Relaxed structures: ZnCl2

In ZnCl2, every Zn atom was replaced by Mn or Cd. Each began in the structure of ZnCl2, and the atoms and the lattice relaxed within its symmetry.

ZnCl2 (P42/nmc), relaxed in revPBE+D3(BJ) (Quantum ESPRESSO):
{"group": "P4_2/nmc", "origin": 2, "cell": {"a": 3.67, "c": 10.478}, "sites": [["Cl", "4d", 0.25, 0.25, 0.1192], ["Zn", "2b", 0.25, 0.75, 0.75]]}

ZnCl2 (P42/nmc), relaxed in r2SCAN+D3(BJ) (GPAW):
{"group": "P4_2/nmc", "origin": 2, "cell": {"a": 3.657, "c": 10.524}, "sites": [["Cl", "4d", 0.25, 0.25, 0.1224], ["Zn", "2b", 0.25, 0.75, 0.75]]}

ZnCl2 (P42/nmc), relaxed in LDA (SIESTA):
{"group": "P4_2/nmc", "origin": 2, "cell": {"a": 3.547, "c": 9.922}, "sites": [["Cl", "4d", 0.25, 0.25, 0.1115], ["Zn", "2b", 0.25, 0.75, 0.75]]}

MnCl2 (P42/nmc), spin-polarized, not the ground state, relaxed in PBE+D3(BJ) (GPAW) (doubtful):
{"group": "P4_2/nmc", "origin": 2, "cell": {"a": 3.881, "c": 10.19}, "sites": [["Cl", "4d", 0.25, 0.25, 0.1173], ["Mn", "2b", 0.25, 0.75, 0.75]]}

CdCl2 (P42/nmc), unstable to distortion according to a learned potential, relaxed in PBE+D3(BJ) (GPAW):
{"group": "P4_2/nmc", "origin": 2, "cell": {"a": 4.414, "c": 7.74}, "sites": [["Cd", "2b", 0.25, 0.75, 0.75], ["Cl", "4d", 0.25, 0.25, 0.0934]]}

CdCl2 (P42/nmc), unstable to distortion according to a learned potential, relaxed in revPBE+D3(BJ) (Quantum ESPRESSO):
{"group": "P4_2/nmc", "origin": 2, "cell": {"a": 4.46, "c": 7.568}, "sites": [["Cd", "2b", 0.25, 0.75, 0.75], ["Cl", "4d", 0.25, 0.25, 0.0904]]}

CdCl2 (P42/nmc), unstable to distortion according to a learned potential, relaxed in r2SCAN+D3(BJ) (GPAW):
{"group": "P4_2/nmc", "origin": 2, "cell": {"a": 4.448, "c": 7.422}, "sites": [["Cd", "2b", 0.25, 0.75, 0.75], ["Cl", "4d", 0.25, 0.25, 0.0908]]}

CdCl2 (P42/nmc), unstable to distortion according to a learned potential, relaxed in LDA (SIESTA) (doubtful: it relaxed to a cell whose proportions differ from the given one's by over 8%):
{"group": "P4_2/nmc", "origin": 2, "cell": {"a": 4.372, "c": 6.92}, "sites": [["Cd", "2b", 0.25, 0.75, 0.75], ["Cl", "4d", 0.25, 0.25, 0.0743]]}

MnCl2 (P42/nmc), held on the lattice of ZnCl2, spin-polarized, relaxed in PBE+D3(BJ) (GPAW):
{"group": "P4_2/nmc", "origin": 2, "cell": {"a": 3.675, "c": 10.667}, "sites": [["Cl", "4d", 0.25, 0.25, 0.1136], ["Mn", "2b", 0.25, 0.75, 0.75]]}
